Relaxed structures: Ru4Ge3Sn

Biaxial strain was applied to Ru4Ge3Sn in the (0001) plane. Positive strain is tensile. Indices refer to the conventional cell of the ordered crystal (R3). On the cubic axes of the simpler crystal in which Sn and Ge aren't told apart, (0001) is of the type {111}. The atoms and the rest of the lattice relaxed, so that the only stress is the imposed one.

Ru4Ge3Sn (R3), +0.8% biaxial strain in the (0001) plane, relaxed in PBEsol (GPAW):
{"group": "R3", "cell": {"a": 6.93, "c": 8.632}, "sites": [["Ge", "9b", 0.0522, 0.7775, 0.3615], ["Ru", "3a", 0, 0, 0.6124], ["Ru", "9b", 0.0805, 0.4123, 0.7979], ["Sn", "3a", 0, 0, 0.9094]]}

Ru4Ge3Sn (R3), +1.6% biaxial strain in the (0001) plane, relaxed in PBEsol (GPAW):
{"group": "R3", "cell": {"a": 6.985, "c": 8.583}, "sites": [["Ge", "9b", 0.0524, 0.7773, 0.3617], ["Ru", "3a", 0, 0, 0.612], ["Ru", "9b", 0.0792, 0.4119, 0.7976], ["Sn", "3a", 0, 0, 0.91]]}

Ru4Ge3Sn (R3), +2.4% biaxial strain in the (0001) plane, relaxed in PBEsol (GPAW):
{"group": "R3", "cell": {"a": 7.04, "c": 8.535}, "sites": [["Ge", "9b", 0.1106, 0.7192, 0.3048], ["Ru", "3a", 0, 0, 0.3884], ["Ru", "9b", 0.0782, 0.4112, 0.536], ["Sn", "3a", 0, 0, 0.0893]]}

Ru4Ge3Sn (R3), +2.4% biaxial strain in the (0001) plane, other dimensions held, relaxed in PBEsol (GPAW):
{"group": "R3", "cell": {"a": 7.04, "c": 8.684}, "sites": [["Ge", "9b", 0.0539, 0.7782, 0.3612], ["Ru", "3a", 0, 0, 0.615], ["Ru", "9b", 0.0028, 0.2564, 0.1301], ["Sn", "3a", 0, 0, 0.9111]]}
